Relaxed structures: Fe4CoNi3

In Fe4CoNi3, every Ni atom was replaced by Mn, Pd or Pt. Each began in the structure of Fe4CoNi3, and the atoms and the lattice relaxed within its symmetry.

Fe4CoNi3 (P4/mmm), spin-polarized, relaxed in r2SCAN:
{"group": "P4/mmm", "cell": {"a": 2.511, "c": 14.238}, "sites": [["Co", "1d", 0.5, 0.5, 0.5], ["Fe", "2g", 0, 0, 0.1242], ["Fe", "2g", 0, 0, 0.3723], ["Ni", "1c", 0.5, 0.5, 0], ["Ni", "2h", 0.5, 0.5, 0.2486]]}

Fe4CoNi3 (P4/mmm), spin-polarized, relaxed in HSE06:
{"group": "P4/mmm", "cell": {"a": 2.566, "c": 14.192}, "sites": [["Co", "1d", 0.5, 0.5, 0.5], ["Fe", "2g", 0, 0, 0.1239], ["Fe", "2g", 0, 0, 0.3705], ["Ni", "1c", 0.5, 0.5, 0], ["Ni", "2h", 0.5, 0.5, 0.2475]]}

Fe4CoMn3 (P4/mmm), spin-polarized, relaxed in HSE06 (doubtful):
{"group": "P4/mmm", "cell": {"a": 2.663, "c": 15.703}, "sites": [["Co", "1d", 0.5, 0.5, 0.5], ["Fe", "2g", 0, 0, 0.1288], ["Fe", "2g", 0, 0, 0.3852], ["Mn", "1c", 0.5, 0.5, 0], ["Mn", "2h", 0.5, 0.5, 0.262]]}

Fe4CoPd3 (P4/mmm), spin-polarized, relaxed in HSE06 (doubtful: it relaxed to a cell whose proportions differ from the given one's by over 8%):
{"group": "P4/mmm", "cell": {"a": 2.861, "c": 13.503}, "sites": [["Co", "1d", 0.5, 0.5, 0.5], ["Fe", "2g", 0, 0, 0.1336], ["Fe", "2g", 0, 0, 0.3941], ["Pd", "1c", 0.5, 0.5, 0], ["Pd", "2h", 0.5, 0.5, 0.2701]]}

Fe4CoPt3 (P4/mmm), spin-polarized, relaxed in r2SCAN:
{"group": "P4/mmm", "cell": {"a": 2.759, "c": 13.981}, "sites": [["Co", "1d", 0.5, 0.5, 0.5], ["Fe", "2g", 0, 0, 0.1318], ["Fe", "2g", 0, 0, 0.3939], ["Pt", "1c", 0.5, 0.5, 0], ["Pt", "2h", 0.5, 0.5, 0.2655]]}

Fe4CoPt3 (P4/mmm), spin-polarized, relaxed in HSE06:
{"group": "P4/mmm", "cell": {"a": 2.797, "c": 13.984}, "sites": [["Co", "1d", 0.5, 0.5, 0.5], ["Fe", "2g", 0, 0, 0.1327], ["Fe", "2g", 0, 0, 0.393], ["Pt", "1c", 0.5, 0.5, 0], ["Pt", "2h", 0.5, 0.5, 0.269]]}

Fe4CoPt3 (P4/mmm), held on the lattice of Fe4CoNi3, spin-polarized, relaxed in PBEsol:
{"group": "P4/mmm", "cell": {"a": 2.473, "c": 14.09}, "sites": [["Co", "1d", 0.5, 0.5, 0.5], ["Fe", "2g", 0, 0, 0.1308], ["Fe", "2g", 0, 0, 0.392], ["Pt", "1c", 0.5, 0.5, 0], ["Pt", "2h", 0.5, 0.5, 0.2615]]}

Fe4CoPt3 (P4/mmm), held on the lattice of Fe4CoNi3, spin-polarized, relaxed in r2SCAN (doubtful):
{"group": "P4/mmm", "cell": {"a": 2.51, "c": 14.238}, "sites": [["Co", "1d", 0.5, 0.5, 0.5], ["Fe", "2g", 0, 0, 0.1307], ["Fe", "2g", 0, 0, 0.3929], ["Pt", "1c", 0.5, 0.5, 0], ["Pt", "2h", 0.5, 0.5, 0.262]]}

Fe4CoPt3 (P4/mmm), held on the lattice of Fe4CoNi3, spin-polarized, relaxed in HSE06 (doubtful):
{"group": "P4/mmm", "cell": {"a": 2.566, "c": 14.195}, "sites": [["Co", "1d", 0.5, 0.5, 0.5], ["Fe", "2g", 0, 0, 0.1316], ["Fe", "2g", 0, 0, 0.3934], ["Pt", "1c", 0.5, 0.5, 0], ["Pt", "2h", 0.5, 0.5, 0.2641]]}
